Relaxed structures: Al3B2N5

One point defect at a time was put into Al3B2N5: N vacancy (site 2 of 5); N vacancy (site 5 of 5); Al vacancy (site 2 of 3). The perfect cell has 40 atoms. Its lattice was held, and the atoms relaxed.

Al3B2N5 (R3m), relaxed in r2SCAN+rVV10:
{"group": "R3m", "cell": {"a": 2.903, "c": 35.488}, "sites": [["Al", "3a", 0, 0, 0.1996], ["Al", "3a", 0, 0, 0.4025], ["Al", "3a", 0, 0, 0.9967], ["B", "3a", 0, 0, 0.6008], ["B", "3a", 0, 0, 0.8037], ["N", "3a", 0, 0, 0.049], ["N", "3a", 0, 0, 0.2524], ["N", "3a", 0, 0, 0.4553], ["N", "3a", 0, 0, 0.6435], ["N", "3a", 0, 0, 0.8465]]}

A neutral N vacancy (site 2 of 5) in Al3B2N5 (R3m), 40-atom cell, spin-polarized, relaxed in r2SCAN:
{"group": "R3m", "cell": {"a": 5.814, "c": 35.513}, "sites": [["Al", "3a", 0, 0, 0.097], ["Al", "3a", 0, 0, 0.2915], ["Al", "3a", 0, 0, 0.5027], ["Al", "9b", 0.0004, 0.5002, 0.3013], ["Al", "9b", 0.167, 0.334, 0.4308], ["Al", "9b", 0.1675, 0.335, 0.8377], ["B", "3a", 0, 0, 0.6962], ["B", "3a", 0, 0, 0.8992], ["B", "9b", 0.1702, 0.3405, 0.0285], ["B", "9b", 0.1887, 0.3775, 0.2336], ["N", "3a", 0, 0, 0.0439], ["N", "3a", 0, 0, 0.4509], ["N", "3a", 0, 0, 0.654], ["N", "3a", 0, 0, 0.8574], ["N", "9b", 0.0022, 0.5011, 0.0444], ["N", "9b", 0.0109, 0.5055, 0.2483], ["N", "9b", 0.167, 0.3339, 0.7851], ["N", "9b", 0.1677, 0.3355, 0.1913], ["N", "9b", 0.1707, 0.3414, 0.9856]]}

A neutral N vacancy (site 2 of 5) in Al3B2N5 (R3m), 40-atom cell, spin-polarized, relaxed in PBEsol:
{"group": "R3m", "cell": {"a": 5.805, "c": 35.621}, "sites": [["Al", "3a", 0, 0, 0.0025], ["Al", "3a", 0, 0, 0.5968], ["Al", "3a", 0, 0, 0.7912], ["Al", "9b", 0.0003, 0.5001, 0.8012], ["Al", "9b", 0.167, 0.3341, 0.9306], ["Al", "9b", 0.1674, 0.3348, 0.3377], ["B", "3a", 0, 0, 0.1964], ["B", "3a", 0, 0, 0.3995], ["B", "9b", 0.1701, 0.3402, 0.5285], ["B", "9b", 0.1901, 0.3803, 0.7336], ["N", "3a", 0, 0, 0.1542], ["N", "3a", 0, 0, 0.3578], ["N", "3a", 0, 0, 0.5435], ["N", "3a", 0, 0, 0.9508], ["N", "9b", 0.0019, 0.5009, 0.5442], ["N", "9b", 0.0101, 0.505, 0.7483], ["N", "9b", 0.167, 0.334, 0.2851], ["N", "9b", 0.1677, 0.3354, 0.6917], ["N", "9b", 0.1712, 0.3424, 0.4857]]}

A neutral N vacancy (site 2 of 5) in Al3B2N5 (R3m), 40-atom cell, spin-polarized, relaxed in r2SCAN+rVV10:
{"group": "R3m", "cell": {"a": 5.806, "c": 35.488}, "sites": [["Al", "3a", 0, 0, 0.4973], ["Al", "3a", 0, 0, 0.7086], ["Al", "3a", 0, 0, 0.903], ["Al", "9b", 0.0006, 0.5003, 0.9026], ["Al", "9b", 0.0016, 0.5008, 0.4956], ["Al", "9b", 0.1668, 0.3337, 0.032], ["B", "3a", 0, 0, 0.1007], ["B", "3a", 0, 0, 0.3037], ["B", "9b", 0.0072, 0.5036, 0.3049], ["B", "9b", 0.0434, 0.5217, 0.0997], ["N", "3a", 0, 0, 0.1426], ["N", "3a", 0, 0, 0.346], ["N", "3a", 0, 0, 0.5491], ["N", "3a", 0, 0, 0.9562], ["N", "9b", 0.0006, 0.5003, 0.5483], ["N", "9b", 0.002, 0.501, 0.142], ["N", "9b", 0.0084, 0.5042, 0.3478], ["N", "9b", 0.1678, 0.3355, 0.2889], ["N", "9b", 0.1719, 0.3437, 0.085]]}

A neutral N vacancy (site 5 of 5) in Al3B2N5 (R3m), 40-atom cell, spin-polarized, relaxed in r2SCAN:
{"group": "R3m", "cell": {"a": 5.814, "c": 35.513}, "sites": [["Al", "3a", 0, 0, 0.0969], ["Al", "3a", 0, 0, 0.3008], ["Al", "3a", 0, 0, 0.5051], ["Al", "9b", 0.0005, 0.5003, 0.5034], ["Al", "9b", 0.0129, 0.5065, 0.0969], ["Al", "9b", 0.1667, 0.3334, 0.6337], ["B", "3a", 0, 0, 0.6959], ["B", "3a", 0, 0, 0.8993], ["B", "9b", 0.0013, 0.5006, 0.696], ["B", "9b", 0.0019, 0.5009, 0.8998], ["N", "3a", 0, 0, 0.0443], ["N", "3a", 0, 0, 0.2482], ["N", "3a", 0, 0, 0.6531], ["N", "3a", 0, 0, 0.8565], ["N", "9b", 0.0006, 0.5003, 0.6534], ["N", "9b", 0.0034, 0.5017, 0.8572], ["N", "9b", 0.1667, 0.3335, 0.7842], ["N", "9b", 0.1672, 0.3344, 0.5811], ["N", "9b", 0.1685, 0.337, 0.3774]]}

A neutral N vacancy (site 5 of 5) in Al3B2N5 (R3m), 40-atom cell, spin-polarized, relaxed in PBEsol:
{"group": "R3m", "cell": {"a": 5.805, "c": 35.621}, "sites": [["Al", "3a", 0, 0, 0.0042], ["Al", "3a", 0, 0, 0.5967], ["Al", "3a", 0, 0, 0.8005], ["Al", "9b", 0.0007, 0.5004, 0.0033], ["Al", "9b", 0.0129, 0.5064, 0.5969], ["Al", "9b", 0.1667, 0.3333, 0.1336], ["B", "3a", 0, 0, 0.1962], ["B", "3a", 0, 0, 0.3994], ["B", "9b", 0.0006, 0.5003, 0.3998], ["B", "9b", 0.001, 0.5005, 0.1962], ["N", "3a", 0, 0, 0.1535], ["N", "3a", 0, 0, 0.3569], ["N", "3a", 0, 0, 0.5441], ["N", "3a", 0, 0, 0.7478], ["N", "9b", 0.0004, 0.5002, 0.1537], ["N", "9b", 0.0023, 0.5011, 0.3573], ["N", "9b", 0.1667, 0.3334, 0.2843], ["N", "9b", 0.1669, 0.3337, 0.0809], ["N", "9b", 0.168, 0.336, 0.8773]]}

A neutral N vacancy (site 5 of 5) in Al3B2N5 (R3m), 40-atom cell, spin-polarized, relaxed in r2SCAN+rVV10:
{"group": "R3m", "cell": {"a": 5.806, "c": 35.488}, "sites": [["Al", "3a", 0, 0, 0.495], ["Al", "3a", 0, 0, 0.6993], ["Al", "3a", 0, 0, 0.9031], ["Al", "9b", 0.0001, 0.5, 0.6997], ["Al", "9b", 0.1669, 0.3339, 0.83], ["Al", "9b", 0.1732, 0.3465, 0.2364], ["B", "3a", 0, 0, 0.1007], ["B", "3a", 0, 0, 0.304], ["B", "9b", 0.1673, 0.3346, 0.6373], ["B", "9b", 0.1675, 0.335, 0.4336], ["N", "3a", 0, 0, 0.1435], ["N", "3a", 0, 0, 0.3469], ["N", "3a", 0, 0, 0.7518], ["N", "3a", 0, 0, 0.9557], ["N", "9b", 0.0001, 0.5001, 0.5492], ["N", "9b", 0.001, 0.5005, 0.7523], ["N", "9b", 0.0036, 0.5018, 0.9559], ["N", "9b", 0.167, 0.3339, 0.6799], ["N", "9b", 0.1683, 0.3366, 0.4761]]}

A neutral Al vacancy (site 2 of 3) in Al3B2N5 (R3m), 40-atom cell, spin-polarized, relaxed in r2SCAN:
{"group": "R3m", "cell": {"a": 5.814, "c": 35.513}, "sites": [["Al", "3a", 0, 0, 0.0978], ["Al", "3a", 0, 0, 0.503], ["Al", "9b", 0.0002, 0.5001, 0.0975], ["Al", "9b", 0.0005, 0.5003, 0.5032], ["Al", "9b", 0.0045, 0.5023, 0.3002], ["B", "3a", 0, 0, 0.696], ["B", "3a", 0, 0, 0.8991], ["B", "9b", 0.1691, 0.3381, 0.2327], ["B", "9b", 0.1713, 0.3425, 0.0297], ["N", "3a", 0, 0, 0.0452], ["N", "3a", 0, 0, 0.2434], ["N", "3a", 0, 0, 0.4511], ["N", "3a", 0, 0, 0.6538], ["N", "3a", 0, 0, 0.8565], ["N", "9b", 0.0005, 0.5003, 0.4511], ["N", "9b", 0.0024, 0.5012, 0.2474], ["N", "9b", 0.0032, 0.5016, 0.0448], ["N", "9b", 0.014, 0.507, 0.655], ["N", "9b", 0.1668, 0.3336, 0.1897]]}

A neutral Al vacancy (site 2 of 3) in Al3B2N5 (R3m), 40-atom cell, spin-polarized, relaxed in PBEsol (doubtful):
{"group": "R3m", "cell": {"a": 5.805, "c": 35.621}, "sites": [["Al", "3a", 0, 0, 0.0031], ["Al", "3a", 0, 0, 0.5979], ["Al", "9b", 0, 0.5, 0.5973], ["Al", "9b", 0.0007, 0.5004, 0.0033], ["Al", "9b", 0.0039, 0.502, 0.8], ["B", "3a", 0, 0, 0.1961], ["B", "3a", 0, 0, 0.3994], ["B", "9b", 0.1679, 0.3359, 0.7329], ["B", "9b", 0.171, 0.342, 0.5295], ["N", "3a", 0, 0, 0.1539], ["N", "3a", 0, 0, 0.3568], ["N", "3a", 0, 0, 0.5453], ["N", "3a", 0, 0, 0.7433], ["N", "3a", 0, 0, 0.9511], ["N", "9b", 0.0008, 0.5004, 0.9512], ["N", "9b", 0.0014, 0.5007, 0.7472], ["N", "9b", 0.002, 0.501, 0.5446], ["N", "9b", 0.0118, 0.5059, 0.155], ["N", "9b", 0.1667, 0.3334, 0.6899]]}

A neutral Al vacancy (site 2 of 3) in Al3B2N5 (R3m), 40-atom cell, spin-polarized, relaxed in r2SCAN+rVV10:
{"group": "R3m", "cell": {"a": 5.806, "c": 35.488}, "sites": [["Al", "3a", 0, 0, 0.4969], ["Al", "3a", 0, 0, 0.9023], ["Al", "9b", 0.1668, 0.3336, 0.2359], ["Al", "9b", 0.1669, 0.3338, 0.8301], ["Al", "9b", 0.169, 0.3379, 0.0331], ["B", "3a", 0, 0, 0.1008], ["B", "3a", 0, 0, 0.3039], ["B", "9b", 0.0045, 0.5023, 0.1006], ["B", "9b", 0.0101, 0.505, 0.3037], ["N", "3a", 0, 0, 0.1435], ["N", "3a", 0, 0, 0.3462], ["N", "3a", 0, 0, 0.5489], ["N", "3a", 0, 0, 0.7565], ["N", "3a", 0, 0, 0.9549], ["N", "9b", 0.0001, 0.5001, 0.1436], ["N", "9b", 0.1669, 0.3337, 0.8822], ["N", "9b", 0.1678, 0.3356, 0.0859], ["N", "9b", 0.1684, 0.3367, 0.2885], ["N", "9b", 0.1729, 0.3459, 0.6784]]}
